BaAsH (P21/m)

BaAsH was derived from SrAsH (P21/m) by replacing Sr by Ba.

HSE06: hybrid DFT (our DFT code), gave the structure
G0W0@r2SCAN: many-body GW (VASP), at the HSE06 geometry
r2SCAN: meta-GGA DFT (our DFT code), relaxed for itself

Computing times, on virtual CPUs of a shared AMD EPYC server
Method | k-points | One run
HSE06 (our DFT code) | 6×6×4 | 64 s on 2 CPUs
r2SCAN (our DFT code) | 6×6×4 | 46 s on 1 CPU
MGGAC (VASP) | 6×6×4 | not given
rSCAN (VASP) | 6×6×4 | not given
PBEsol0+SOC (our DFT code) | 4×4×3 | 4 min on 2 CPUs
G0W0@r2SCAN (VASP) | 4×4×3 | not given
QSGW (VASP) | 2×2×2 | not given
RPA@r2SCAN (VASP) | n/a | not given
One run is the wall time to compute the 6-atom cell from scratch, at fixed geometry with those k-points, plus any analysis of its bands, orbitals and charges, which differs between methods. Semilocal runs correct the energies, forces and stresses of PBEsol0+SOC (our DFT code) for a coarse k-mesh, and a single run's time leaves them out. The RPA's time for a cell covers about twenty starts of its program, on the primitive cell and several k-meshes, which count as one run.

The G0W0@r2SCAN gap is rough, as its basis and k-mesh aren't fully converged.

Property | HSE06 | G0W0@r2SCAN | r2SCAN
Band gap (eV) | 1.18 | 1.55 | 0.85
Formation energy (eV/atom) | −0.852 | n/a | −0.910
Volume per atom (Å³) | 26.37 | n/a | 26.45
Harmonic-mean electron mass (m_e) | n/a | n/a | 0.452
Harmonic-mean hole mass (m_e) | n/a | n/a | 0.32

In HSE06 the gap is indirect. QSGW tends to overestimate gaps. The self-consistent QSGW in the program VASP gives a band gap of 1.77 eV. PBEsol+SOC in our DFT code disagrees on the band gap, giving 0.22 eV. Local-orbital PBEsol+D3 in the program SIESTA disagrees on the band gap, giving 0.27 eV. The cohesive energies that follow leave out zero-point motion and spin-orbit coupling. Auxiliary-field quantum Monte Carlo (AFQMC, in our DFT code with VASP) gives a cohesive energy of 3.26 ± 0.05 eV/atom at the HSE06 geometry, while PBEsol gives 3.35, r2SCAN gives 3.32, Hartree-Fock gives 2.06 and the RPA on Hartree-Fock's orbitals gives 3.00.

At 0 K, HSE06 finds no imaginary vibration at the zone centre. The RPA's numerical error is about 5 meV per atom in a crystal with a clear gap and 15 in one without, or at times three times that, so it doesn't resolve smaller differences. In RPA@r2SCAN (VASP), at the HSE06 geometry, this crystal's formation energy from the elements is −0.853 eV/atom.

The crystal is monoclinic (P21/m). Its primitive cell in JSON:
{"lattice_angstrom": [[4.6295, 0.0, 0.0384], [0.0, 5.0354, 0.0], [-0.8745, 0.0, 6.7811]], "species": ["H", "H", "As", "As", "Ba", "Ba"], "fractional": [[0.9723, 0.25, 0.6169], [0.0277, 0.75, 0.3831], [0.2599, 0.25, 0.7572], [0.7401, 0.75, 0.2428], [0.2436, 0.25, 0.2533], [0.7564, 0.75, 0.7467]]}

Ba has 3 H at 2.89 to 2.92 Å.